Relaxed structures: WMo3S2Te6

In WMo3S2Te6, one S atom in 6 was replaced by Cl or I. All runs used one cell of 36 atoms, in which the atoms and the lattice relaxed.

Cl substituting for S in WMo3S2Te6 (P-6m2), 1 in 6, relaxed in rev-vdW-DF2 (VASP):
{"group": "P31m", "cell": {"a": 5.966, "c": 27.253}, "sites": [["Cl", "1a", 0, 0, 0.8157], ["Mo", "1a", 0, 0, 0.5001], ["Mo", "2b", "1/3", "2/3", 0.5003], ["Mo", "3c", 0, 0.6444, 0.7615], ["Mo", "3c", 0, 0.6666, 0.2378], ["S", "1a", 0, 0, 0.1846], ["S", "2b", "1/3", "2/3", 0.1846], ["S", "2b", "1/3", "2/3", 0.8152], ["Te", "1a", 0, 0, 0.3066], ["Te", "1a", 0, 0, 0.6962], ["Te", "2b", "1/3", "2/3", 0.3066], ["Te", "2b", "1/3", "2/3", 0.6903], ["Te", "3c", 0, 0.6664, 0.4323], ["Te", "3c", 0, 0.6665, 0.9322], ["Te", "3c", 0, 0.6666, 0.0686], ["Te", "3c", 0, 0.6673, 0.5683], ["W", "1a", 0, 0, 0.0003], ["W", "2b", "1/3", "2/3", 0.0003]]}

I substituting for S in WMo3S2Te6 (P-6m2), 1 in 6, spin-polarized, relaxed in rev-vdW-DF2 (VASP):
{"group": "P31m", "cell": {"a": 5.988, "c": 27.498}, "sites": [["I", "1a", 0, 0, 0.8212], ["Mo", "1a", 0, 0, 0.4983], ["Mo", "2b", "1/3", "2/3", 0.4986], ["Mo", "3c", 0, 0.6319, 0.7571], ["Mo", "3c", 0, 0.6666, 0.2388], ["S", "1a", 0, 0, 0.1864], ["S", "2b", "1/3", "2/3", 0.1863], ["S", "2b", "1/3", "2/3", 0.8113], ["Te", "1a", 0, 0, 0.3068], ["Te", "1a", 0, 0, 0.6956], ["Te", "2b", "1/3", "2/3", 0.3068], ["Te", "2b", "1/3", "2/3", 0.6854], ["Te", "3c", 0, 0.6648, 0.9366], ["Te", "3c", 0, 0.6663, 0.4314], ["Te", "3c", 0, 0.6672, 0.0715], ["Te", "3c", 0, 0.6677, 0.5657], ["W", "1a", 0, 0, 0.0036], ["W", "2b", "1/3", "2/3", 0.004]]}
